Computed properties of TiTaAl2C4 (C2/m)

The starting structure is that of HfTaC2 (R-3m), with Hf replaced by Al and half of the Ta replaced by Ti in one ordered arrangement.

How was it computed?
The geometry is from r2SCAN (VASP, 520 eV cutoff) under symmetry constraints. Values from PBEsol (GPAW) and the machine-learned potential PET-OMat-S follow a separate relaxation.

Computing times, on virtual CPUs of a shared Intel Xeon server
Method | k-points | One run
r2SCAN (VASP) | 13×13×7 | not given
r2SCAN (GPAW) | 13×13×7 | 11 min on 8 CPUs
PBEsol (GPAW) | 13×13×7 | 4.1 min on 6 CPUs
r2SCAN (VASP, second run) | 13×13×7 | not given
PET-OMat-S | n/a | under 1 s on 1 CPU
One run is the wall time to compute the 8-atom cell from scratch, at fixed geometry with those k-points, plus any analysis of its bands, orbitals and charges, which differs between methods.

The formation energy's elemental references include diamond-cubic C. The density of states is a broadened average over interpolated bands, and can be 20% or more from the value at the Fermi level itself.

What does the calculation predict?
Property | Method and value
Formation energy (eV/atom) | r2SCAN gives −0.272, PBEsol gives −0.143, PET-OMat-S gives −0.136
Volume per atom (Å³) | r2SCAN gives 10.22, PBEsol gives 10.12, PET-OMat-S gives 10.32
Bulk modulus (GPa) | PET-OMat-S gives 211
Density of states at E_F (states/eV per atom) | r2SCAN gives 0.30, PBEsol gives 0.33

It has no band gap in r2SCAN.

What is known of its stability?
At 0 K, PET-OMat-S finds no imaginary vibration in a supercell of 64 atoms.

Where are the atoms?
The crystal is monoclinic (C2/m). Its primitive cell in JSON:
{"lattice_angstrom": [[5.0155, -1.5469, -0.0194], [5.0155, 1.5469, -0.0194], [-0.9248, 0.0, 5.2711]], "species": ["C", "C", "C", "C", "Al", "Al", "Ti", "Ta"], "fractional": [[0.8741, 0.8741, 0.1267], [0.1259, 0.1259, 0.8733], [0.3749, 0.3749, 0.6238], [0.6251, 0.6251, 0.3762], [0.7485, 0.7485, 0.7444], [0.2515, 0.2515, 0.2556], [0.0, 0.0, 0.5], [0.5, 0.5, 0.0]]}